Relaxed structures from a DFT study of Cd on Hf's site in HfO2 (Pca21)

They can include metastable forms and reference structures, such as a clean host or a free molecule. Learned potentials proposed many of the starting structures, and made any amorphous part.

A periodic cell (CdHf31O64, charge -2), relaxed in DD-RSH-CAM:
96
Lattice="10.4923 0 0 5.2462 -10.0601 0 5.2462 0 -10.1175" pbc="T T T"
Hf 15.894 -8.884 -10.112
Cd 10.629 -8.827 -10.065
Hf 15.91 -3.863 -10.094
Hf 10.642 -3.846 -10.114
Hf 13.278 -1.175 -10.1
O 14.517 -9.885 -8.859
O 11.897 -5.222 -8.855
O 9.271 -4.844 -8.855
O 11.864 -0.202 -8.863
O 19.674 -9.942 -8.802
O 17.143 -5.22 -8.839
O 14.53 -4.858 -8.843
O 6.694 -0.259 -8.765
O 16.454 -7.899 -8.305
O 8.583 -7.203 -8.306
O 13.839 -7.225 -8.331
O 5.948 -2.874 -8.293
O 11.208 -2.866 -8.308
O 8.595 -2.2 -8.307
O 13.835 -2.223 -8.309
O 11.238 -7.873 -8.051
Hf 12.927 -8.896 -7.565
Hf 18.204 -8.91 -7.609
Hf 10.313 -6.209 -7.557
Hf 15.572 -6.216 -7.587
Hf 7.695 -3.859 -7.582
Hf 12.945 -3.87 -7.578
Hf 5.081 -1.154 -7.595
Hf 10.31 -1.182 -7.598
O 9.089 -9.867 -6.302
O 14.337 -9.897 -6.327
O 6.445 -5.213 -6.317
O 11.701 -5.214 -6.306
O 14.324 -4.857 -6.323
O 9.067 -4.847 -6.309
O 6.453 -0.196 -6.279
O 11.716 -0.192 -6.348
O 7.173 -7.888 -5.796
O 15.033 -7.208 -5.798
O 7.163 -2.857 -5.781
O 12.41 -2.86 -5.773
O 4.535 -2.178 -5.78
O 9.789 -2.181 -5.788
O 12.456 -7.929 -5.678
O 9.794 -7.181 -5.734
Hf 15.922 -8.893 -5.072
Hf 13.294 -1.171 -5.051
Hf 10.671 -8.878 -5.042
Hf 8.038 -6.217 -5.038
Hf 13.295 -6.212 -5.034
Hf 5.419 -3.851 -5.049
Hf 10.662 -3.849 -5.036
Hf 8.046 -1.175 -5.042
O 9.294 -9.89 -3.789
O 14.546 -9.874 -3.812
O 6.686 -5.184 -3.796
O 11.915 -5.206 -3.785
O 9.297 -4.851 -3.785
O 14.54 -4.853 -3.796
O 6.671 -0.186 -3.771
O 11.902 -0.165 -3.835
O 5.962 -7.864 -3.302
O 8.596 -7.209 -3.265
O 13.823 -7.203 -3.256
O 5.953 -2.842 -3.259
O 3.329 -2.171 -3.252
O 8.59 -2.195 -3.283
O 11.192 -7.892 -3.228
O 11.198 -2.849 -3.245
Hf 7.678 -8.886 -2.506
Hf 12.952 -8.891 -2.512
Hf 5.074 -6.216 -2.502
Hf 10.324 -6.21 -2.516
Hf 7.7 -3.844 -2.518
Hf 12.94 -3.84 -2.508
Hf 5.079 -1.162 -2.51
Hf 10.33 -1.15 -2.489
O 14.22 -10.005 -1.343
O 9.098 -9.846 -1.26
O 6.443 -5.17 -1.272
O 11.706 -5.214 -1.263
O 3.829 -4.771 -1.268
O 9.071 -4.849 -1.266
O 1.318 -0.291 -1.33
O 6.418 -0.168 -1.257
O 7.228 -7.804 -0.827
O 4.472 -7.082 -0.785
O 12.41 -7.901 -0.709
O 9.823 -7.172 -0.708
O 1.917 -2.885 -0.687
O 7.142 -2.845 -0.734
O 4.528 -2.152 -0.718
O 9.784 -2.203 -0.715
Hf 8.034 -6.21 0
Hf 13.303 -6.206 -0.004
Hf 2.761 -1.146 0

A periodic cell (CdHf31O64, charge -1, net moment 1 μB), relaxed in DD-RSH-CAM:
96
Lattice="10.4923 0 0 5.2462 -10.0601 0 5.2462 0 -10.1175" pbc="T T T"
Cd 10.593 -8.873 -10.062
Hf 15.896 -8.899 -10.11
Hf 18.563 -6.209 -10.114
Hf 13.321 -6.06 -10.055
Hf 10.642 -3.843 -10.108
Hf 15.942 -3.839 -10.098
Hf 13.266 -1.184 -10.095
O 14.501 -9.868 -8.867
O 11.848 -0.196 -8.87
O 19.655 -9.948 -8.797
O 11.902 -5.184 -8.827
O 17.159 -5.216 -8.84
O 9.282 -4.845 -8.85
O 14.547 -4.839 -8.845
O 6.685 -0.252 -8.781
O 16.448 -7.891 -8.313
O 8.581 -7.207 -8.308
O 13.839 -7.187 -8.305
O 5.957 -2.867 -8.297
O 11.2 -2.849 -8.308
O 8.588 -2.193 -8.319
O 13.828 -2.219 -8.299
O 11.248 -7.854 -8.097
Hf 12.923 -8.88 -7.573
Hf 18.196 -8.913 -7.606
Hf 10.313 -6.211 -7.551
Hf 15.581 -6.217 -7.569
Hf 7.7 -3.853 -7.576
Hf 5.081 -1.155 -7.598
Hf 10.297 -1.173 -7.6
Hf 12.935 -3.844 -7.545
O 11.711 -0.193 -6.356
O 9.091 -9.868 -6.305
O 14.337 -9.883 -6.328
O 6.451 -5.214 -6.312
O 11.692 -5.212 -6.292
O 14.323 -4.854 -6.32
O 9.064 -4.845 -6.303
O 6.455 -0.191 -6.291
O 7.162 -7.896 -5.785
O 15.041 -7.202 -5.776
O 7.156 -2.856 -5.774
O 12.396 -2.864 -5.764
O 4.531 -2.186 -5.788
O 9.782 -2.181 -5.794
O 12.447 -7.92 -5.692
O 9.788 -7.189 -5.747
Hf 10.675 -8.878 -5.053
Hf 15.91 -8.9 -5.07
Hf 5.415 -3.857 -5.052
Hf 13.299 -1.185 -5.074
Hf 8.034 -6.223 -5.042
Hf 13.288 -6.207 -5.035
Hf 10.644 -3.851 -5.027
Hf 8.044 -1.173 -5.049
O 11.901 -0.191 -3.86
O 9.282 -9.894 -3.799
O 14.543 -9.879 -3.808
O 6.67 -5.202 -3.789
O 11.901 -5.216 -3.78
O 9.281 -4.864 -3.779
O 14.524 -4.847 -3.799
O 6.662 -0.192 -3.777
O 8.596 -7.229 -3.279
O 13.827 -7.208 -3.251
O 3.326 -2.174 -3.259
O 8.586 -2.2 -3.282
O 5.981 -7.892 -3.246
O 11.184 -7.895 -3.231
O 5.95 -2.859 -3.249
O 11.191 -2.856 -3.236
Hf 7.715 -8.961 -2.61
Hf 12.942 -8.895 -2.517
Hf 5.068 -6.213 -2.518
Hf 10.318 -6.211 -2.528
Hf 7.697 -3.845 -2.527
Hf 12.938 -3.849 -2.519
Hf 5.078 -1.181 -2.513
Hf 10.318 -1.154 -2.482
O 14.2 -10.006 -1.339
O 9.087 -9.854 -1.277
O 11.701 -5.229 -1.255
O 3.839 -4.79 -1.27
O 9.104 -4.814 -1.259
O 1.311 -0.241 -1.347
O 6.41 -0.175 -1.259
O 6.478 -5.22 -1.247
O 7.387 -7.825 -0.788
O 4.531 -7.095 -0.771
O 12.384 -7.881 -0.719
O 9.709 -7.214 -0.718
O 1.922 -2.872 -0.708
O 7.146 -2.866 -0.734
O 4.531 -2.156 -0.718
O 9.791 -2.18 -0.701
Hf 2.757 -1.14 -0.004
